Relaxed structures: MgAgZn2

One point defect at a time was put into MgAgZn2: Ag-on-Mg antisite; Zn vacancy (site 1 of 2); Zn-on-Ag antisite. The perfect cell has 32 atoms. Its lattice was held, and the atoms relaxed.

MgAgZn2 (I-4m2), relaxed in r2SCAN:
{"group": "I-4m2", "cell": {"a": 4.17, "c": 7.383}, "sites": [["Ag", "2c", 0, 0.5, 0.25], ["Mg", "2a", 0, 0, 0], ["Zn", "2b", 0, 0, 0.5], ["Zn", "2d", 0, 0.5, 0.75]]}

A neutral Ag-on-Mg antisite in MgAgZn2 (I-4m2), 32-atom cell, relaxed in r2SCAN:
{"group": "I-4m2", "cell": {"a": 8.34, "c": 14.766}, "sites": [["Ag", "2a", 0, 0, 0], ["Ag", "8i", 0, 0.251, 0.6239], ["Ag", "8i", 0, 0.2521, 0.1271], ["Mg", "2b", 0, 0, 0.5], ["Mg", "4f", 0, 0.5, 0.0002], ["Mg", "8h", 0.2477, 0.2523, 0.75], ["Zn", "2c", 0, 0.5, 0.25], ["Zn", "2d", 0, 0.5, 0.75], ["Zn", "4e", 0, 0, 0.2515], ["Zn", "8g", 0.2492, 0.2492, 0], ["Zn", "8i", 0, 0.2437, 0.8781], ["Zn", "8i", 0, 0.2503, 0.375]]}

A neutral Ag-on-Mg antisite in MgAgZn2 (I-4m2), 32-atom cell, relaxed in PBEsol:
{"group": "I-4m2", "cell": {"a": 8.174, "c": 15.145}, "sites": [["Ag", "2a", 0, 0, 0], ["Ag", "8i", 0, 0.251, 0.6236], ["Ag", "8i", 0, 0.2521, 0.1273], ["Mg", "2b", 0, 0, 0.5], ["Mg", "4f", 0, 0.5, 0.0003], ["Mg", "8h", 0.2474, 0.2526, 0.75], ["Zn", "2c", 0, 0.5, 0.25], ["Zn", "2d", 0, 0.5, 0.75], ["Zn", "4e", 0, 0, 0.2515], ["Zn", "8g", 0.2476, 0.2476, 0], ["Zn", "8i", 0, 0.243, 0.878], ["Zn", "8i", 0, 0.2502, 0.3749]]}

A neutral Zn vacancy (site 1 of 2) in MgAgZn2 (I-4m2), 32-atom cell, relaxed in r2SCAN:
{"group": "I-4m2", "cell": {"a": 8.34, "c": 14.766}, "sites": [["Ag", "8i", 0, 0.2472, 0.8754], ["Ag", "8i", 0, 0.2495, 0.3745], ["Mg", "2c", 0, 0.5, 0.25], ["Mg", "2d", 0, 0.5, 0.75], ["Mg", "4e", 0, 0, 0.25], ["Mg", "8g", 0.2471, 0.2471, 0], ["Zn", "2b", 0, 0, 0.5], ["Zn", "4f", 0, 0.5, 0.5001], ["Zn", "8h", 0.2495, 0.2505, 0.75], ["Zn", "8i", 0, 0.2474, 0.1258], ["Zn", "8i", 0, 0.2494, 0.625]]}

A neutral Zn vacancy (site 1 of 2) in MgAgZn2 (I-4m2), 32-atom cell, relaxed in PBEsol:
{"group": "I-4m2", "cell": {"a": 8.174, "c": 15.145}, "sites": [["Ag", "8i", 0, 0.2495, 0.1259], ["Ag", "8i", 0, 0.252, 0.6232], ["Mg", "2a", 0, 0, 0], ["Mg", "2b", 0, 0, 0.5], ["Mg", "4f", 0, 0.5, 0.0016], ["Mg", "8h", 0.2419, 0.2581, 0.75], ["Zn", "2c", 0, 0.5, 0.25], ["Zn", "4e", 0, 0, 0.2508], ["Zn", "8g", 0.2499, 0.2499, 0], ["Zn", "8i", 0, 0.2501, 0.3734], ["Zn", "8i", 0, 0.2534, 0.8776]]}

A neutral Zn-on-Ag antisite in MgAgZn2 (I-4m2), 32-atom cell, relaxed in r2SCAN:
{"group": "I-4m2", "cell": {"a": 8.34, "c": 14.766}, "sites": [["Ag", "2b", 0, 0, 0.5], ["Ag", "4f", 0, 0.5, 0.5034], ["Ag", "8h", 0.2466, 0.2534, 0.25], ["Mg", "8i", 0, 0.2478, 0.8734], ["Mg", "8i", 0, 0.253, 0.3774], ["Zn", "2a", 0, 0, 0], ["Zn", "2c", 0, 0.5, 0.25], ["Zn", "2d", 0, 0.5, 0.75], ["Zn", "4e", 0, 0, 0.2536], ["Zn", "8g", 0.2476, 0.2476, 0], ["Zn", "8i", 0, 0.247, 0.121], ["Zn", "8i", 0, 0.2496, 0.6257]]}

A neutral Zn-on-Ag antisite in MgAgZn2 (I-4m2), 32-atom cell, relaxed in PBEsol:
{"group": "I-4m2", "cell": {"a": 8.174, "c": 15.145}, "sites": [["Ag", "2b", 0, 0, 0.5], ["Ag", "4f", 0, 0.5, 0.5021], ["Ag", "8h", 0.2478, 0.2522, 0.25], ["Mg", "8i", 0, 0.2489, 0.874], ["Mg", "8i", 0, 0.2522, 0.3764], ["Zn", "2a", 0, 0, 0], ["Zn", "2c", 0, 0.5, 0.25], ["Zn", "2d", 0, 0.5, 0.75], ["Zn", "4e", 0, 0, 0.2521], ["Zn", "8g", 0.2484, 0.2484, 0], ["Zn", "8i", 0, 0.2476, 0.1217], ["Zn", "8i", 0, 0.2499, 0.6254]]}
